Relaxed structures: LiCoO2

One point defect at a time was put into strained LiCoO2: Co-on-Li antisite; O interstitial; H interstitial. The perfect cell has 28 atoms. Its lattice was held, and the atoms relaxed.

LiCoO2 (R-3m), under +2% of biaxial strain in the (0001) plane, relaxed in PBE:
{"group": "R-3m", "cell": {"a": 2.905, "c": 13.861}, "sites": [["Co", "3b", 0, 0, 0.5], ["Li", "3a", 0, 0, 0], ["O", "6c", 0, 0, 0.2383]]}

A neutral Co-on-Li antisite in LiCoO2 (R-3m), under +2% of biaxial strain in the (0001) plane, 28-atom cell, spin-polarized, relaxed in PBE:
{"group": "R-3", "cell": {"a": 7.686, "c": 13.861}, "sites": [["Co", "3a", 0, 0, 0], ["Co", "3b", 0, 0, 0.5], ["Co", "18f", 0.0485, 0.8097, 0.1691], ["Li", "18f", 0.044, 0.8118, 0.6661], ["O", "6c", 0, 0, 0.2422], ["O", "18f", 0.0463, 0.8091, 0.4279], ["O", "18f", 0.0464, 0.8159, 0.9046]]}

A neutral O interstitial in LiCoO2 (R-3m), under +2% of biaxial strain in the (0001) plane, 28-atom cell, relaxed in PBE:
29
Lattice="-4.3574 -0.8386 -4.6205 2.9049 -3.3543 -4.6205 -1.4525 -4.1929 4.6205" pbc="T T T"
O -1.441 -4.166 -5.958
Li -1.397 -5.806 -4.66
Li -2.918 -3.366 -4.61
Li -0.019 -3.274 -4.638
O -1.56 -7.438 -3.342
O -2.834 -4.966 -3.275
O -0.069 -4.887 -3.291
O -4.36 -2.484 -3.346
O -1.411 -2.46 -3.316
O 1.488 -2.527 -3.283
Co -0.122 -6.58 -2.39
Co -2.907 -1.594 -2.38
Co -2.908 -6.664 -2.296
Co -4.28 -4.154 -2.307
Co 1.455 -4.167 -2.326
Co -1.461 -4.099 -2.275
Co 0.071 -1.679 -2.291
O 1.435 -5.884 -1.408
O -2.933 -3.192 -1.381
O -1.433 -0.728 -1.423
O -4.326 -5.845 -1.262
O -1.49 -5.794 -1.257
O 0.013 -3.319 -1.278
Li 0.136 -5.084 -0.173
Li 1.467 -7.47 -0.059
Li -2.992 -5.174 -0.067
Li -1.402 -2.262 -0.144
O -2.081 -3.767 0.799
O -0.938 -4.443 1.259

A neutral H interstitial in LiCoO2 (R-3m), under +2% of biaxial strain in the (0001) plane, 28-atom cell, spin-polarized, relaxed in PBE:
29
Lattice="-4.3574 -0.8386 -4.6205 2.9049 -3.3543 -4.6205 -1.4525 -4.1929 4.6205" pbc="T T T"
O -1.453 -4.225 -5.927
H 1.205 -4.482 -4.842
Li -1.439 -5.866 -4.623
Li -2.945 -3.421 -4.609
Li -0.244 -3.207 -4.602
O 0.047 -4.921 -3.421
O -1.497 -7.655 -3.321
O -2.894 -5.068 -3.3
O -4.333 -2.567 -3.301
O -1.46 -2.542 -3.272
O 1.457 -2.544 -3.301
Co 0.006 -6.704 -2.36
Co -2.893 -6.75 -2.309
Co -4.339 -4.246 -2.293
Co -1.445 -4.226 -2.316
Co 1.476 -4.224 -2.322
Co 0.045 -1.758 -2.285
Co -2.929 -1.747 -2.293
O -4.334 -5.927 -1.3
O -1.512 -5.854 -1.272
O 1.535 -5.852 -1.272
O -2.895 -3.424 -1.29
O 0.025 -3.424 -1.306
O -1.475 -0.993 -1.179
Li -2.928 -5.095 0.011
Li 0.051 -5.138 -0.001
Li -5.652 -4.96 -0.017
Li -1.382 -2.965 0.008
O -1.375 -4.322 1.317
